Relaxed structures: HfTiC2

In HfTiC2, every Ti atom was replaced by Al, Ta or W. Each began in the structure of HfTiC2, and the atoms and the lattice relaxed within its symmetry.

HfWC2 (P4/mmm), unstable to distortion according to a learned potential, relaxed in PBE (VASP):
{"group": "P4/mmm", "cell": {"a": 3.185, "c": 4.473}, "sites": [["C", "1b", 0, 0, 0.5], ["C", "1c", 0.5, 0.5, 0], ["Hf", "1d", 0.5, 0.5, 0.5], ["W", "1a", 0, 0, 0]]}

HfWC2 (P4/mmm), held on the lattice of HfTiC2, relaxed in PBE (VASP):
{"group": "P4/mmm", "cell": {"a": 3.193, "c": 4.5}, "sites": [["C", "1b", 0, 0, 0.5], ["C", "1c", 0.5, 0.5, 0], ["Hf", "1d", 0.5, 0.5, 0.5], ["W", "1a", 0, 0, 0]]}
